Relaxed structures: Mg2Si

Hydrostatic pressure was applied to Mg2Si. The atoms and the lattice relaxed at each pressure.

Mg2Si (Pnma), relaxed in SOGGA (VASP):
{"group": "Pnma", "cell": {"a": 6.949, "b": 4.158, "c": 8.002}, "sites": [["Mg", "4c", 0.0331, 0.25, 0.8325], ["Mg", "4c", 0.1408, 0.25, 0.4399], ["Si", "4c", 0.2473, 0.75, 0.6271]]}

Mg2Si (Pnma), at 4 GPa, relaxed in r2SCAN (VASP):
{"group": "Pnma", "cell": {"a": 6.83, "b": 4.104, "c": 7.85}, "sites": [["Mg", "4c", 0.033, 0.25, 0.8311], ["Mg", "4c", 0.141, 0.25, 0.4393], ["Si", "4c", 0.2479, 0.75, 0.625]]}

Mg2Si (Pnma), at 4 GPa, relaxed in PBEsol (VASP):
{"group": "Pnma", "cell": {"a": 6.802, "b": 4.091, "c": 7.87}, "sites": [["Mg", "4c", 0.0336, 0.25, 0.8309], ["Mg", "4c", 0.1416, 0.25, 0.4403], ["Si", "4c", 0.2483, 0.75, 0.627]]}

Mg2Si (Pnma), at 4 GPa, relaxed in SOGGA (VASP):
{"group": "Pnma", "cell": {"a": 6.774, "b": 4.086, "c": 7.872}, "sites": [["Mg", "4c", 0.0339, 0.25, 0.8297], ["Mg", "4c", 0.1423, 0.25, 0.4405], ["Si", "4c", 0.2488, 0.75, 0.6272]]}

Mg2Si (Pnma), at 8 GPa, relaxed in r2SCAN (VASP):
{"group": "Pnma", "cell": {"a": 6.692, "b": 4.046, "c": 7.746}, "sites": [["Mg", "4c", 0.0334, 0.25, 0.8286], ["Mg", "4c", 0.1424, 0.25, 0.4398], ["Si", "4c", 0.2491, 0.75, 0.6251]]}

Mg2Si (Pnma), at 8 GPa, relaxed in PBEsol (VASP):
{"group": "Pnma", "cell": {"a": 6.655, "b": 4.034, "c": 7.764}, "sites": [["Mg", "4c", 0.0343, 0.25, 0.8282], ["Mg", "4c", 0.143, 0.25, 0.4406], ["Si", "4c", 0.25, 0.75, 0.6267]]}

Mg2Si (Pnma), at 8 GPa, relaxed in SOGGA (VASP):
{"group": "Pnma", "cell": {"a": 6.629, "b": 4.03, "c": 7.769}, "sites": [["Mg", "4c", 0.0346, 0.25, 0.8272], ["Mg", "4c", 0.1438, 0.25, 0.4409], ["Si", "4c", 0.2497, 0.25, 0.1271]]}

Mg2Si (Pnma), at 12 GPa, relaxed in r2SCAN (VASP):
{"group": "Pnma", "cell": {"a": 6.568, "b": 4.0, "c": 7.658}, "sites": [["Mg", "4c", 0.0338, 0.25, 0.8262], ["Mg", "4c", 0.1438, 0.25, 0.4401], ["Si", "4c", 0.2497, 0.25, 0.1248]]}

Mg2Si (Pnma), at 12 GPa, relaxed in PBEsol (VASP):
{"group": "Pnma", "cell": {"a": 6.527, "b": 3.989, "c": 7.677}, "sites": [["Mg", "4c", 0.0348, 0.25, 0.8258], ["Mg", "4c", 0.1445, 0.25, 0.4409], ["Si", "4c", 0.2487, 0.25, 0.1264]]}

Mg2Si (Pnma), at 12 GPa, relaxed in SOGGA (VASP):
{"group": "Pnma", "cell": {"a": 6.486, "b": 3.992, "c": 7.685}, "sites": [["Mg", "4c", 0.0352, 0.25, 0.8241], ["Mg", "4c", 0.1457, 0.25, 0.441], ["Si", "4c", 0.2476, 0.25, 0.1261]]}
